Crystal record: Cu2NiSn (Cmcm)

The starting structure is that of Cu3Sn (P6_3/mmc), with 1/3 of the Cu replaced by Ni in one ordered arrangement.

How was it computed?
The geometry is from PBE (GPAW, 600 eV cutoff) under symmetry constraints. Values from the machine-learned potential MACE-MPA-0 follow a separate relaxation.

Computing times, on virtual CPUs of a shared server
Method | k-points | One run
PBE (GPAW) | 7×7×8 | 2.5 min on 6 CPUs
MACE-MPA-0 | n/a | under 1 s on 1 CPU
One run is the wall time to compute the 8-atom cell from scratch, at fixed geometry with those k-points, plus any analysis of its bands, orbitals and charges, which differs between methods.

The density of states is a broadened average over interpolated bands, and can be 20% or more from the value at the Fermi level itself. The properties listed below are for a state with no moment on Ni.

Where are the atoms?
The crystal is orthorhombic, Cmcm (No. 63), with a = 5.403 Å, b = 9.606 Å, c = 4.312 Å. Its sites are Ni 4c (0, 0.166, 1/4); Cu 8g (0.265, 0.426, 1/4); Sn 4c (0, 0.673, 1/4).

What does the calculation predict?
Property | Method and value
Formation energy (eV/atom) | PBE gives −0.060, MACE-MPA-0 gives −0.065
Volume per atom (Å³) | PBE gives 13.99, MACE-MPA-0 gives 13.85
Bulk modulus (GPa) | MACE-MPA-0 gives 123
Density of states at E_F (states/eV per atom) | PBE gives 0.45

It has no band gap in PBE.

What has been measured?
A sample of this composition has been made, with a cell that fits Fm-3m (Schmetterer et al., 2014).

What is known of its stability?
At 0 K, MACE-MPA-0 finds no imaginary vibration in a supercell of 64 atoms.